Relaxed structures: In2Al4N3P3

In In2Al4N3P3, one In atom in 4 (site 1 of 2) was replaced by Zn, Cd or Sn. All runs used one cell of 24 atoms, in which the atoms and the lattice relaxed.

In2Al4N3P3 (P1), relaxed in r2SCAN:
24
Lattice="0.0001 7.0432 0 0.011 3.5216 -6.0736 -9.2876 -1.7609 0.0172" pbc="T T T"
P -3.926 3.525 -5.167
P -1.173 5.28 -5.222
P -3.926 7.046 -5.167
P -1.173 8.802 -5.222
P -7.182 1.762 -5.124
P -7.182 5.283 -5.124
Al -7.244 1.76 -2.816
Al -1.031 1.76 -2.809
Al -4.159 3.521 -2.829
Al -7.244 5.282 -2.816
Al -1.031 5.281 -2.809
Al -4.159 7.043 -2.829
N -8.269 0 -2.405
N -5.17 1.761 -2.414
N -8.269 3.521 -2.405
N -5.17 5.282 -2.414
N -2.029 3.52 -2.224
N -2.029 7.042 -2.224
Al -2.034 -0.002 -0.312
Al -2.034 3.519 -0.312
In -8.332 0.001 -0.225
In -5.117 1.764 -0.235
In -8.332 3.523 -0.225
In -5.117 5.285 -0.235

In2Al4N3P3 (P1), relaxed in PBEsol:
24
Lattice="-0.0017 7.0094 -0.0002 0.0175 3.5049 -6.0864 -9.2224 -1.7501 0.0285" pbc="T T T"
P -3.884 3.507 -5.159
P -1.171 5.257 -5.228
P -3.885 7.012 -5.159
P -1.172 8.762 -5.228
P -7.125 1.756 -5.119
P -7.125 5.261 -5.119
Al -7.185 1.754 -2.797
Al -1.021 1.752 -2.808
Al -4.119 3.505 -2.811
Al -7.186 5.258 -2.798
Al -1.022 5.257 -2.808
Al -4.12 7.01 -2.811
N -8.209 0.002 -2.405
N -5.133 1.753 -2.414
N -8.21 3.506 -2.405
N -5.134 5.258 -2.414
N -2.025 3.505 -2.244
N -2.026 7.009 -2.244
Al -2.018 0 -0.333
Al -2.019 3.504 -0.333
In -8.279 0.003 -0.227
In -5.078 1.754 -0.237
In -8.28 3.508 -0.227
In -5.079 5.258 -0.237

In2Al4N3P3 (P1), relaxed in HSE06:
24
Lattice="0.0002 7.0458 0.0001 0.0117 3.5228 -6.0562 -9.2697 -1.7617 0.018" pbc="T T T"
P -3.92 3.525 -5.154
P -1.171 5.283 -5.21
P -3.92 7.048 -5.154
P -1.171 8.806 -5.209
P -7.168 1.761 -5.115
P -7.168 5.284 -5.115
Al -7.23 1.761 -2.807
Al -1.029 1.761 -2.801
Al -4.15 3.523 -2.82
Al -7.23 5.284 -2.807
Al -1.029 5.284 -2.8
Al -4.15 7.046 -2.82
N -8.254 0 -2.394
N -5.16 1.761 -2.403
N -8.254 3.523 -2.394
N -5.16 5.284 -2.403
N -2.028 3.522 -2.219
N -2.028 7.045 -2.219
Al -2.03 -0.002 -0.311
Al -2.03 3.521 -0.311
In -8.315 0 -0.222
In -5.102 1.763 -0.232
In -8.315 3.523 -0.222
In -5.102 5.286 -0.232

Zn substituting for In (site 1 of 2) in In2Al4N3P3 (P1), 1 in 4, relaxed in r2SCAN:
24
Lattice="0.001 6.9083 0.0001 0.006 3.454 -6.0654 -9.115 -1.7281 0.0097" pbc="T T T"
P -3.953 3.619 -5.19
P -6.83 5.199 -5.164
P -1.118 5.189 -5.19
P -3.954 6.737 -5.18
P -1.219 8.629 -5.185
P -7.06 1.708 -5.099
Al -7.076 1.732 -2.796
Al -1.018 1.726 -2.789
Al -4.091 3.448 -2.827
Al -7.093 5.177 -2.841
Al -1.015 5.183 -2.79
Al -4.091 6.916 -2.82
N -8.116 -0.005 -2.41
N -5.066 1.729 -2.404
N -8.118 3.458 -2.396
N -5.077 5.18 -2.381
N -2.01 3.452 -2.216
N -2.008 6.911 -2.214
Zn -5.016 1.73 -0.414
Al -2.036 0.023 -0.305
Al -2.053 3.432 -0.309
In -8.114 0.05 -0.232
In -8.192 3.399 -0.211
In -4.981 5.175 -0.207

Zn substituting for In (site 1 of 2) in In2Al4N3P3 (P1), 1 in 4, relaxed in PBEsol:
24
Lattice="0.0071 6.8774 0.0011 0.0139 3.4376 -6.0839 -9.038 -1.7284 0.0168" pbc="T T T"
P -3.914 3.627 -5.187
P -6.714 5.167 -5.157
P -1.102 5.169 -5.197
P -3.916 6.669 -5.177
P -1.231 8.592 -5.187
P -7.002 1.676 -5.119
Al -7.018 1.719 -2.801
Al -1.008 1.719 -2.786
Al -4.04 3.437 -2.817
Al -7.021 5.146 -2.819
Al -1.003 5.161 -2.788
Al -4.037 6.875 -2.809
N -8.045 -0.011 -2.414
N -5.018 1.718 -2.426
N -8.046 3.434 -2.398
N -5.024 5.154 -2.37
N -2.002 3.438 -2.235
N -1.996 6.88 -2.232
Zn -4.96 1.718 -0.462
Al -2.018 0.031 -0.324
Al -2.037 3.416 -0.327
In -8.033 0.056 -0.234
In -8.136 3.345 -0.209
In -4.913 5.149 -0.192

Zn substituting for In (site 1 of 2) in In2Al4N3P3 (P1), 1 in 4, relaxed in HSE06:
24
Lattice="-0.0043 6.8779 0 0.0051 3.4389 -6.0624 -9.1189 -1.7135 0.0124" pbc="T T T"
P -3.945 3.626 -5.182
P -1.106 5.166 -5.187
P -3.952 6.694 -5.174
P -1.224 8.591 -5.181
P -7.05 1.712 -5.107
P -6.832 5.191 -5.146
Al -7.091 1.73 -2.805
Al -1.022 1.718 -2.783
Al -4.1 3.437 -2.825
Al -7.106 5.159 -2.829
Al -1.021 5.16 -2.785
Al -4.102 6.884 -2.819
N -8.124 0.004 -2.401
N -5.075 1.723 -2.421
N -8.13 3.446 -2.385
N -5.084 5.159 -2.367
N -2.015 3.437 -2.213
N -2.015 6.881 -2.211
Zn -5.043 1.719 -0.44
Al -2.035 0.025 -0.304
Al -2.055 3.412 -0.307
In -8.114 0.064 -0.231
In -8.205 3.39 -0.205
In -4.973 5.155 -0.198

Cd substituting for In (site 1 of 2) in In2Al4N3P3 (P1), 1 in 4, relaxed in r2SCAN:
24
Lattice="0.0003 6.9081 -0.0007 0.0157 3.4539 -6.1494 -9.2 -1.7275 0.0251" pbc="T T T"
P -1.127 5.185 -5.254
P -1.17 8.629 -5.265
P -7.134 1.728 -5.207
P -3.873 3.519 -5.198
P -3.89 6.838 -5.197
P -6.982 5.19 -5.116
Al -7.169 1.729 -2.885
Al -4.159 3.447 -2.874
Al -4.165 6.914 -2.875
Al -1.027 1.728 -2.827
Al -7.19 5.179 -2.822
Al -1.023 5.18 -2.819
N -5.154 1.727 -2.578
N -8.198 0.012 -2.415
N -8.198 3.442 -2.406
N -5.131 5.18 -2.393
N -2.01 3.449 -2.229
N -1.997 6.912 -2.229
Cd -5.067 1.717 -0.404
Al -2.013 0.013 -0.319
Al -2.036 3.439 -0.316
In -8.221 0.075 -0.228
In -8.246 3.387 -0.216
In -5.05 5.181 -0.204

Cd substituting for In (site 1 of 2) in In2Al4N3P3 (P1), 1 in 4, relaxed in PBEsol:
24
Lattice="0.0012 6.8677 -0.0047 0.0315 3.4373 -6.1778 -9.0884 -1.7185 0.0495" pbc="T T T"
P -1.096 5.157 -5.272
P -1.182 8.576 -5.285
P -7.05 1.731 -5.226
P -3.804 3.523 -5.188
P -3.827 6.76 -5.191
P -6.827 5.198 -5.096
Al -7.078 1.718 -2.886
Al -4.081 6.862 -2.852
Al -1.015 1.718 -2.834
Al -4.081 3.431 -2.85
Al -7.085 5.146 -2.788
Al -1.012 5.148 -2.83
N -5.082 1.713 -2.592
N -8.098 0.014 -2.41
N -8.098 3.42 -2.404
N -5.058 5.146 -2.371
N -2.01 3.427 -2.256
N -1.998 6.869 -2.258
Cd -4.99 1.693 -0.437
Al -1.99 0.019 -0.342
Al -2.02 3.406 -0.342
In -8.103 0.125 -0.222
In -8.165 3.356 -0.21
In -4.967 5.142 -0.18

Cd substituting for In (site 1 of 2) in In2Al4N3P3 (P1), 1 in 4, relaxed in HSE06:
24
Lattice="-0.0031 6.8708 -0.0012 0.018 3.4356 -6.1376 -9.2182 -1.7135 0.0312" pbc="T T T"
P -1.167 8.585 -5.255
P -7.133 1.722 -5.197
P -3.866 3.513 -5.187
P -1.116 5.158 -5.244
P -3.884 6.798 -5.186
P -6.981 5.168 -5.1
Al -7.193 1.724 -2.877
Al -4.178 3.433 -2.868
Al -4.186 6.876 -2.868
Al -1.032 1.719 -2.819
Al -7.218 5.154 -2.811
Al -1.029 5.152 -2.81
N -5.171 1.72 -2.574
N -8.22 0.017 -2.4
N -8.221 3.426 -2.39
N -5.147 5.154 -2.379
N -2.015 3.431 -2.225
N -2.003 6.874 -2.226
Cd -5.084 1.712 -0.41
Al -2.014 0.015 -0.319
Al -2.037 3.419 -0.316
In -8.237 0.08 -0.22
In -8.269 3.37 -0.207
In -5.061 5.156 -0.199

Sn substituting for In (site 1 of 2) in In2Al4N3P3 (P1), 1 in 4, relaxed in r2SCAN:
24
Lattice="0.0003 7.1069 0.0005 0.0104 3.553 -6.0773 -9.2615 -1.7772 0.0161" pbc="T T T"
P -3.934 3.528 -5.183
P -7.209 5.328 -5.157
P -1.183 5.336 -5.249
P -3.924 7.134 -5.18
P -1.21 8.881 -5.227
P -7.172 1.763 -5.1
Al -7.248 1.777 -2.786
Al -1.02 1.772 -2.817
Al -4.089 3.576 -2.794
Al -7.212 5.33 -2.819
Al -1.018 5.335 -2.824
Al -4.091 7.088 -2.791
N -8.253 -0.011 -2.421
N -8.252 3.562 -2.417
N -5.13 5.331 -2.445
N -5.128 1.778 -2.324
N -2.023 3.566 -2.246
N -2.027 7.098 -2.24
Al -2.021 0.004 -0.332
Al -2.017 3.553 -0.34
In -5.136 5.328 -0.27
In -8.302 -0.042 -0.243
Sn -5.097 1.783 -0.171
In -8.329 3.583 -0.238

Sn substituting for In (site 1 of 2) in In2Al4N3P3 (P1), 1 in 4, relaxed in PBEsol:
24
Lattice="0.0024 7.085 0.0026 0.0137 3.5402 -6.0684 -9.2178 -1.7744 0.0191" pbc="T T T"
P -3.908 3.514 -5.171
P -1.176 5.318 -5.237
P -3.88 7.124 -5.162
P -1.224 8.856 -5.208
P -7.12 1.726 -5.076
P -7.203 5.296 -5.149
Al -7.199 1.771 -2.757
Al -1.009 1.768 -2.806
Al -4.07 3.561 -2.779
Al -7.17 5.312 -2.806
Al -1.007 5.32 -2.817
Al -4.071 7.074 -2.773
N -5.109 5.316 -2.452
N -8.204 -0.015 -2.419
N -8.205 3.55 -2.415
N -5.107 1.776 -2.311
N -2.009 3.554 -2.26
N -2.014 7.079 -2.251
Al -1.994 3.541 -0.356
Al -2.01 0.01 -0.347
In -5.104 5.313 -0.279
In -8.259 -0.08 -0.244
In -8.309 3.569 -0.238
Sn -5.081 1.79 -0.15

Sn substituting for In (site 1 of 2) in In2Al4N3P3 (P1), 1 in 4, relaxed in HSE06:
24
Lattice="0.0008 7.1027 0.0004 0.0107 3.5509 -6.0639 -9.2541 -1.7768 0.0161" pbc="T T T"
P -3.93 3.528 -5.176
P -7.204 5.326 -5.154
P -1.181 5.332 -5.24
P -3.918 7.129 -5.173
P -1.211 8.875 -5.22
P -7.162 1.762 -5.093
Al -7.244 1.775 -2.773
Al -1.019 1.77 -2.807
Al -4.086 3.574 -2.778
Al -7.206 5.325 -2.81
Al -1.015 5.332 -2.814
Al -4.088 7.082 -2.776
N -8.248 -0.013 -2.412
N -8.246 3.56 -2.408
N -5.127 5.327 -2.435
N -5.125 1.776 -2.305
N -2.02 3.563 -2.247
N -2.025 7.092 -2.241
Al -2.018 0.005 -0.339
Al -2.013 3.549 -0.348
In -5.128 5.325 -0.271
In -8.296 -0.044 -0.245
Sn -5.092 1.783 -0.17
In -8.325 3.583 -0.239
